Crystal record: BaIn2B2O7 (Cmcm)

This crystal was modelled from BaGa2B2O7 (Cmcm) by replacing Ga by In.

We optimised the atoms and lattice with plane-wave HSE06 in VASP, keeping the symmetry. For comparison we relaxed it with r2SCAN (VASP) and the machine-learned potential SevenNet-l3i5.

Computing times, on virtual CPUs of a shared Intel Xeon server
Method | k-points | One run
HSE06 (VASP) | 2×2×2 | 23 min on 16 CPUs
r2SCAN (VASP) | 3×3×4 | 5.5 min on 4 CPUs
r2SCAN-L (VASP) | 3×3×4 | 6.5 min on 2 CPUs
r2SCAN+rVV10 (VASP) | 3×3×4 | 9 min on 4 CPUs
HSEsol (VASP) | 2×2×2 | 7.3 min on 16 CPUs
HSE06+BSE (VASP) | 3×3×4 | 28 min on 16 CPUs
SevenNet-l3i5 | n/a | 2.1 s on 1 CPU
One run is the wall time to compute the 24-atom cell from scratch, at fixed geometry with those k-points, plus any analysis of its bands, orbitals and charges, which differs between methods. Semilocal runs correct the energies, forces and stresses of HSE06 (VASP) for a coarse k-mesh, and a single run's time leaves them out. The time of a method with +BSE in its name includes its semilocal bands and screening, but not the run whose gap it borrows.

The HSE06 k-mesh is coarse, which can put its gap about 0.1 eV off.

data_BaIn2B2O7
_symmetry_space_group_name_H-M 'Cmcm'
_symmetry_Int_Tables_number 63
_cell_length_a 12.551
_cell_length_b 8.674
_cell_length_c 6.288
_cell_angle_alpha 90
_cell_angle_beta 90
_cell_angle_gamma 90
loop_
_atom_site_label
_atom_site_fract_x
_atom_site_fract_y
_atom_site_fract_z
B1 0.3982 0.0845 0.25
O1 0 0.6496 0.25
O2 0.1286 0 0
O3 0.1197 0.4289 0.25
O4 0.3103 0.1768 0.25
In1 0.2858 0.4138 0.25
Ba1 0 0.1756 0.25

Ba has 6 O at 2.66 to 2.72 Å; In has 4 O at 2.05 to 2.09 Å; B has 3 O at 1.36 to 1.40 Å.

Property | Method and value
Band gap (eV) | HSE06 gives 4.55, r2SCAN gives 3.39
Formation energy (eV/atom) | HSE06 gives −2.287, r2SCAN gives −2.405, SevenNet-l3i5 gives −2.175
Volume per atom (Å³) | HSE06 gives 14.26, r2SCAN gives 14.15, SevenNet-l3i5 gives 14.75
Bulk modulus (GPa) | SevenNet-l3i5 gives 68
Harmonic-mean electron mass (m_e) | r2SCAN gives 0.450

In HSE06 the gap is indirect. Excitons were added by the Bethe-Salpeter equation (HSE06+BSE, in VASP), on PBEsol bands moved rigidly to the gap of HSE06. The equation's k-mesh and limited bands can put its refractive index 5% off, or 10% near the absorption edge. HSE06's gap is often 1 to 3 eV too narrow in a wide-gap crystal, and about 1 eV in a thin film, which puts the excitons too low by as much, and an index up to 15% too high. In HSE06+BSE, the mean refractive index at 589 nm is 1.89.

At 0 K, SevenNet-l3i5 finds no imaginary vibration in a supercell of 48 atoms.